Relaxed structures from a DFT study of Ti on In's site in InAs (F-43m)

They can include metastable forms, forms that only their symmetry keeps from distorting, and reference structures, such as a clean host or a free molecule. Many lattices were held, and may come from another functional.

A supercell with the defect (32 As, 31 In and 1 Ti atoms, charge +1), relaxed in r2SCAN:
64
Lattice="0 12.2627 0 -12.2627 0 0 0 0 12.2627" pbc="T T T"
In -6.131 -0.001 0
Ti 0 0 0
In -3.056 3.056 0.015
In -6.131 6.131 -0.001
In 0 6.131 0
In -9.207 9.207 0.014
As -10.818 1.444 1.445
As -1.444 10.818 1.444
As -4.601 1.529 1.53
As -7.675 4.586 1.53
As -1.53 4.601 1.53
As -10.732 7.661 1.53
As -4.587 7.675 1.53
As -7.662 10.732 1.53
In -3.056 0.014 3.056
In -6.131 3.067 3.067
In -0.014 3.056 3.056
In -9.195 6.131 3.067
In -3.068 6.13 3.068
In -12.248 9.206 3.056
In -6.131 9.195 3.066
In -9.207 12.248 3.056
As -7.675 1.53 4.587
As -1.53 1.529 4.601
As -10.731 4.586 4.587
As -4.599 4.598 4.599
As -7.663 7.663 4.599
As -1.531 7.675 4.587
As -10.732 10.732 4.601
As -4.586 10.731 4.586
In 0.001 -0.001 6.131
In -9.195 3.067 6.132
In -3.067 3.066 6.131
In -6.131 6.131 6.131
In 0.001 6.131 6.131
In -9.195 9.195 6.13
In -3.067 9.195 6.132
In -6.131 12.261 6.131
As -10.732 1.53 7.661
As -4.587 1.53 7.675
As -7.663 4.599 7.664
As -1.531 4.586 7.675
As -10.732 7.675 7.676
As -4.599 7.663 7.663
As -7.676 10.731 7.676
As -1.53 10.732 7.661
In -9.206 0.014 9.206
In -12.248 3.056 9.206
In -6.132 3.066 9.195
In -9.195 6.131 9.195
In -3.067 6.131 9.195
In -6.131 9.195 9.195
In -0.014 9.206 9.207
In -3.056 12.248 9.206
As -7.662 1.53 10.733
As -10.733 4.601 10.733
As -4.587 4.586 10.731
As -7.676 7.676 10.732
As -1.53 7.661 10.732
As -4.601 10.732 10.732
As -1.445 1.445 10.818
As -10.818 10.818 10.818
In -9.207 3.056 12.248
In -3.056 9.206 12.248

A supercell with the defect (108 As, 107 In and 1 Ti atoms, charge +1), relaxed in r2SCAN:
216
Lattice="0 18.3941 0 -18.3941 0 0 0 0 18.3941" pbc="T T T"
In -12.251 0 0
In -6.143 0 0
Ti 0 0 0
In -9.197 3.067 0
In -3.054 3.055 0.016
In -6.122 6.122 0.002
In 0 6.143 0
In -15.327 9.197 0
In -9.197 9.197 0
In -3.067 9.197 0
In -12.272 12.272 0.002
In 0 12.251 0
In -15.34 15.34 0.016
In -9.197 15.328 0
As -16.952 1.442 1.442
As -1.442 16.952 1.442
As -10.727 1.533 1.534
As -4.603 1.529 1.529
As -13.814 4.58 1.532
As -7.663 4.597 1.532
As -1.529 4.603 1.529
As -16.861 7.667 1.534
As -10.736 7.658 1.53
As -4.597 7.663 1.532
As -13.797 10.731 1.532
As -7.658 10.736 1.53
As -1.534 10.727 1.534
As -16.865 13.791 1.529
As -10.731 13.797 1.532
As -4.58 13.814 1.532
As -13.791 16.865 1.529
As -7.667 16.86 1.534
In -9.197 0 3.067
In -3.054 0.016 3.054
In -12.263 3.063 3.062
In -6.133 3.07 3.07
In -0.016 3.055 3.054
In -15.331 6.131 3.062
In -9.198 6.131 3.065
In -3.07 6.134 3.07
In -12.263 9.196 3.065
In -6.131 9.198 3.065
In 0 9.197 3.067
In -15.324 12.261 3.07
In -9.196 12.263 3.065
In -3.062 12.264 3.062
In -18.378 15.34 3.054
In -12.26 15.325 3.07
In -6.131 15.332 3.062
In -15.34 18.378 3.054
As -13.814 1.531 4.58
As -7.663 1.532 4.597
As -1.529 1.529 4.603
As -16.863 4.58 4.58
As -10.733 4.596 4.596
As -4.6 4.599 4.6
As -13.798 7.661 4.596
As -7.665 7.665 4.597
As -1.532 7.663 4.597
As -16.862 10.731 4.597
As -10.729 10.729 4.597
As -4.596 10.733 4.596
As -13.795 13.794 4.6
As -7.661 13.798 4.596
As -1.532 13.814 4.58
As -16.865 16.865 4.603
As -10.731 16.862 4.597
As -4.58 16.862 4.58
In -12.272 -0.002 6.122
In -6.122 0.002 6.122
In 0 0 6.143
In -15.331 3.063 6.131
In -9.198 3.065 6.131
In -3.07 3.07 6.133
In -12.263 6.131 6.131
In -6.134 6.134 6.134
In -0.002 6.122 6.122
In -15.329 9.196 6.131
In -9.197 9.197 6.132
In -3.065 9.198 6.131
In -18.392 12.272 6.122
In -12.26 12.26 6.134
In -6.131 12.263 6.131
In -15.324 15.325 6.133
In -9.196 15.329 6.131
In -3.062 15.332 6.131
As -16.861 1.533 7.667
As -10.736 1.53 7.659
As -4.597 1.532 7.663
As -13.798 4.596 7.661
As -7.665 4.597 7.665
As -1.532 4.597 7.663
As -16.864 7.658 7.659
As -10.731 7.663 7.664
As -4.597 7.665 7.665
As -13.797 10.729 7.665
As -7.664 10.73 7.664
As -1.53 10.736 7.659
As -16.862 13.797 7.663
As -10.729 13.797 7.665
As -4.596 13.798 7.661
As -13.797 16.862 7.663
As -7.658 16.864 7.659
As -1.534 16.86 7.667
In -15.327 0 9.197
In -9.197 0 9.197
In -3.067 0 9.197
In -12.263 3.065 9.196
In -6.131 3.065 9.198
In 0 3.067 9.197
In -15.329 6.131 9.196
In -9.197 6.132 9.197
In -3.065 6.131 9.198
In -12.262 9.197 9.197
In -6.132 9.197 9.197
In 0 9.197 9.197
In -15.329 12.263 9.198
In -9.197 12.263 9.197
In -3.065 12.263 9.196
In -12.263 15.329 9.198
In -6.131 15.329 9.196
In 0 15.328 9.197
As -13.797 1.532 10.731
As -7.658 1.53 10.736
As -1.534 1.533 10.727
As -16.862 4.597 10.731
As -10.729 4.597 10.73
As -4.596 4.596 10.733
As -13.797 7.665 10.73
As -7.664 7.663 10.731
As -1.53 7.658 10.736
As -16.864 10.736 10.736
As -10.731 10.73 10.731
As -4.597 10.729 10.73
As -13.798 13.798 10.733
As -7.665 13.797 10.73
As -1.532 13.797 10.731
As -16.861 16.86 10.727
As -10.736 16.864 10.736
As -4.597 16.862 10.731
In -12.272 0.002 12.272
In -6.122 -0.002 12.272
In 0 0 12.251
In -15.324 3.07 12.26
In -9.196 3.065 12.263
In -3.062 3.063 12.263
In -18.392 6.122 12.272
In -12.26 6.134 12.26
In -6.131 6.131 12.263
In -15.329 9.198 12.263
In -9.197 9.197 12.262
In -3.065 9.196 12.263
In -12.263 12.263 12.263
In -6.134 12.26 12.26
In -0.002 12.272 12.272
In -15.331 15.332 12.263
In -9.198 15.329 12.263
In -3.07 15.325 12.26
As -16.865 1.529 13.791
As -10.731 1.532 13.797
As -4.58 1.531 13.814
As -13.795 4.599 13.795
As -7.661 4.596 13.798
As -1.532 4.58 13.814
As -16.862 7.663 13.797
As -10.729 7.665 13.797
As -4.596 7.661 13.798
As -13.798 10.733 13.798
As -7.665 10.729 13.797
As -1.532 10.731 13.797
As -16.863 13.814 13.814
As -10.733 13.798 13.798
As -4.6 13.794 13.795
As -13.814 16.862 13.814
As -7.663 16.862 13.797
As -1.529 16.865 13.791
In -15.34 0.016 15.34
In -9.197 0 15.327
In -18.378 3.055 15.34
In -12.26 3.07 15.324
In -6.131 3.063 15.331
In -15.324 6.134 15.324
In -9.196 6.131 15.329
In -3.062 6.131 15.331
In -12.263 9.198 15.329
In -6.131 9.196 15.329
In 0 9.197 15.327
In -15.331 12.264 15.331
In -9.198 12.263 15.329
In -3.07 12.261 15.324
In -12.263 15.332 15.331
In -6.133 15.325 15.324
In -0.016 15.34 15.34
In -3.054 18.378 15.34
As -13.791 1.529 16.865
As -7.667 1.533 16.861
As -16.865 4.603 16.865
As -10.731 4.597 16.863
As -4.58 4.58 16.863
As -13.797 7.663 16.863
As -7.658 7.658 16.864
As -1.534 7.667 16.861
As -16.861 10.727 16.861
As -10.736 10.736 16.864
As -4.597 10.731 16.863
As -13.814 13.814 16.863
As -7.663 13.797 16.863
As -1.529 13.791 16.865
As -10.727 16.86 16.861
As -4.603 16.865 16.865
As -1.442 1.442 16.952
As -16.952 16.952 16.952
In -15.34 3.055 18.378
In -12.272 6.122 18.392
In -6.122 12.272 18.392
In -3.054 15.34 18.378

A supercell with the defect (32 As, 31 In and 1 Ti atoms, charge +1), relaxed in HSE06 with r2SCAN's correction to the forces for the k-mesh:
64
Lattice="0 12.2189 0 -12.2189 0 0 0 0 12.2189" pbc="T T T"
In -6.11 -0.001 0.001
Ti -0.001 0 0.001
In -3.048 3.045 0.021
In -6.109 6.11 -0.001
In -0.001 6.109 0.001
In -9.174 9.172 0.021
As -10.776 1.444 1.441
As -1.444 10.776 1.444
As -4.586 1.525 1.525
As -7.647 4.572 1.523
As -1.525 4.587 1.525
As -10.694 7.633 1.525
As -4.569 7.649 1.524
As -7.632 10.694 1.525
In -3.047 0.017 3.047
In -0.021 3.046 3.048
In -12.202 9.172 3.047
In -9.174 12.199 3.048
In -6.112 3.057 3.057
In -9.162 6.108 3.056
In -3.058 6.109 3.058
In -6.109 9.161 3.057
As -7.648 1.526 4.569
As -1.525 1.525 4.586
As -10.693 4.571 4.569
As -4.583 4.583 4.583
As -7.636 7.637 4.582
As -1.525 7.649 4.57
As -10.694 10.693 4.585
As -4.569 10.694 4.57
In -6.109 -0.001 6.109
In 0 -0.001 6.11
In -9.162 3.056 6.109
In -3.057 3.056 6.111
In -6.11 6.109 6.11
In 0 6.11 6.109
In -9.162 9.162 6.111
In -3.058 9.161 6.11
As -10.693 1.526 7.632
As -4.569 1.525 7.648
As -7.636 4.584 7.636
As -1.523 4.572 7.647
As -4.583 7.637 7.636
As -10.693 7.65 7.648
As -7.648 10.696 7.648
As -1.525 10.694 7.632
In -9.173 0.019 9.172
In -12.201 3.047 9.172
In -6.109 3.056 9.162
In -9.163 6.111 9.163
In -3.057 6.107 9.162
In -6.111 9.162 9.163
In -0.02 9.172 9.174
In -3.047 12.198 9.174
As -7.632 1.526 10.693
As -10.693 4.587 10.693
As -4.569 4.57 10.693
As -1.525 7.633 10.693
As -7.649 7.651 10.694
As -4.585 10.694 10.694
As -1.441 1.444 10.775
As -10.775 10.779 10.776
In -9.173 3.047 12.201
In -3.046 9.172 12.202

A supercell with the defect (32 As, 31 In and 1 Ti atoms, charge +1), relaxed in PBEsol with r2SCAN's correction to the forces for the k-mesh:
64
Lattice="0 12.2452 0 -12.2452 0 0 0 0 12.2452" pbc="T T T"
In -6.124 0.001 0.001
In -3.049 3.048 0.013
In -12.243 6.121 0.001
In -9.199 9.197 0.012
As -10.808 1.437 1.438
As -1.431 10.815 1.431
As -4.593 1.528 1.528
As -7.663 4.582 1.528
As -1.527 4.595 1.526
As -10.717 7.652 1.527
As -4.58 7.665 1.527
As -7.651 10.719 1.526
In -3.049 0.011 3.049
In -0.013 3.048 3.049
In -12.235 9.196 3.049
In -9.197 12.232 3.049
In -6.122 3.063 3.064
In -9.182 6.124 3.063
In -3.066 6.119 3.064
In -6.125 9.182 3.063
As -7.665 1.53 4.579
As -1.525 1.527 4.593
As -10.715 4.581 4.578
As -4.592 4.591 4.595
As -7.651 7.653 4.594
As -1.53 7.666 4.578
As -10.717 10.717 4.593
As -4.579 10.717 4.579
In -6.124 0 6.122
In -9.184 3.062 6.124
In -3.061 3.06 6.124
In -6.122 6.121 6.126
In -0.001 6.122 6.12
In -9.183 9.182 6.124
In -3.065 9.18 6.126
In -12.244 12.244 6.123
As -10.718 1.529 7.651
As -4.58 1.528 7.664
As -7.652 4.592 7.652
As -1.527 4.582 7.664
As -10.718 7.666 7.663
As -4.593 7.653 7.656
As -7.664 10.719 7.665
As -1.526 10.719 7.65
In -9.198 0.012 9.197
In -12.237 3.048 9.198
In -6.124 3.062 9.184
In -9.186 6.121 9.181
In -3.062 6.123 9.185
In -6.123 9.185 9.186
In -0.013 9.196 9.197
In -3.05 12.232 9.197
As -7.651 1.529 10.718
As -10.717 4.593 10.717
As -4.579 4.58 10.716
As -7.667 7.666 10.715
As -1.525 7.652 10.719
As -4.593 10.719 10.719
As -1.439 1.437 10.808
As -10.809 10.808 10.807
Ti -12.244 0.003 12.243
In -9.197 3.048 12.237
In -6.124 6.123 12.243
In -3.049 9.196 12.235
